Bi4Te4I3Cl (Cm)

This crystal was built from BiSeI (P63mc) by replacing 25% of the I by Cl in an ordered pattern, then replacing Se by Te.

Method
The geometry is from r2SCAN+D3(BJ) (our DFT code, 500 eV cutoff) under symmetry constraints. Single-point runs followed with the hybrid HSE06+D3(BJ) (VASP). Values from rVV10 (our DFT code) follow a separate relaxation.

Computing times, on virtual CPUs of a shared Intel Xeon server
Method | k-points | One run
r2SCAN+D3(BJ) (our DFT code) | 6×4×6 | 3.8 min on 6 CPUs
rVV10 (our DFT code) | 6×4×6 | 4.7 min on 4 CPUs
r2SCAN+D4 (our DFT code) | 6×4×6 | 3.1 min on 6 CPUs
SCAN0 (VASP) | 3×2×3 | not given
HSE06+D3(BJ) (VASP) | 3×2×3 | not given
One run is the wall time to compute the 12-atom cell from scratch, at fixed geometry with those k-points, plus any analysis of its bands, orbitals and charges, which differs between methods.

Spin-orbit coupling is left out of the properties listed below, though the crystal holds Bi, I and Te. The formation energy's elemental references include the I2 molecule.

Structure
The crystal is monoclinic (Cm). Its primitive cell in extended XYZ format, in Å:
12
Lattice="-4.3369 0 0 0 7.491 -0.0006 2.1684 -3.7445 -13.8971" pbc="T T T"
Te -2.168 -1.277 -8.603
Te 0 2.535 -8.651
Te 0 5.006 -1.5
Te -2.168 1.231 -1.577
Cl -2.168 3.762 -12.06
I 0 -0.04 -11.648
I -2.168 3.735 -4.777
I 0 0.03 -4.818
Bi -2.168 -1.284 -13.748
Bi 0 2.526 -13.693
Bi 0 4.994 -6.878
Bi -2.168 1.262 -6.951

Properties
Method | Band gap (eV) | Formation energy (eV/atom) | Volume per atom (Å³) | Bulk modulus (GPa)
r2SCAN+D3(BJ) | 1.39 | −0.573 | 37.62 | n/a
HSE06+D3(BJ) | 1.64 | n/a | n/a | n/a
rVV10 | 0.95 | −0.562 | 38.09 | 22

In r2SCAN+D3(BJ) the gap is nearly direct; the valence edge is mainly Te p and I p; the conduction edge is mainly Bi p. SCAN0 typically makes a semiconductor's gap 0.7 eV too wide. The hybrid SCAN0 in the program VASP disagrees on the band gap, giving 2.26 eV.

Stability
At 0 K, r2SCAN+D3(BJ) finds no imaginary vibration at the zone centre.